Relaxed structures: HfZr2N3

In HfZr2N3, every Zr atom was replaced by Ti, Mo, Ru or Ta. Each began in the structure of HfZr2N3, and the atoms and the lattice relaxed within its symmetry.

HfMo2N3 (P-3m1), unstable to distortion according to a learned potential, relaxed in r2SCAN (VASP):
{"group": "P-3m1", "cell": {"a": 3.082, "c": 7.726}, "sites": [["Hf", "1b", 0, 0, 0.5], ["Mo", "2d", "1/3", "2/3", 0.1751], ["N", "1a", 0, 0, 0], ["N", "2d", "1/3", "2/3", 0.6627]]}

HfRu2N3 (P-3m1), unstable to distortion according to a learned potential, relaxed in r2SCAN (VASP):
{"group": "P-3m1", "cell": {"a": 3.246, "c": 6.723}, "sites": [["Hf", "1b", 0, 0, 0.5], ["N", "1a", 0, 0, 0], ["N", "2d", "1/3", "2/3", 0.6789], ["Ru", "2d", "1/3", "2/3", 0.1692]]}

HfTa2N3 (P-3m1), unstable to distortion according to a learned potential, relaxed in r2SCAN (VASP):
{"group": "P-3m1", "cell": {"a": 3.137, "c": 7.683}, "sites": [["Hf", "1b", 0, 0, 0.5], ["N", "1a", 0, 0, 0], ["N", "2d", "1/3", "2/3", 0.6693], ["Ta", "2d", "1/3", "2/3", 0.1651]]}

HfTa2N3 (P-3m1), unstable to distortion according to a learned potential, relaxed in PBEsol (VASP):
{"group": "P-3m1", "cell": {"a": 3.122, "c": 7.636}, "sites": [["Hf", "1b", 0, 0, 0.5], ["N", "1a", 0, 0, 0], ["N", "2d", "1/3", "2/3", 0.6708], ["Ta", "2d", "1/3", "2/3", 0.1647]]}

HfTa2N3 (P-3m1), held on the lattice of HfZr2N3, relaxed in r2SCAN (VASP):
{"group": "P-3m1", "cell": {"a": 3.221, "c": 7.931}, "sites": [["Hf", "1b", 0, 0, 0.5], ["N", "1a", 0, 0, 0], ["N", "2d", "1/3", "2/3", 0.6687], ["Ta", "2d", "1/3", "2/3", 0.1652]]}

HfTa2N3 (P-3m1), held on the lattice of HfZr2N3, relaxed in PBEsol (VASP):
{"group": "P-3m1", "cell": {"a": 3.201, "c": 7.877}, "sites": [["Hf", "1b", 0, 0, 0.5], ["N", "1a", 0, 0, 0], ["N", "2d", "1/3", "2/3", 0.671], ["Ta", "2d", "1/3", "2/3", 0.1646]]}
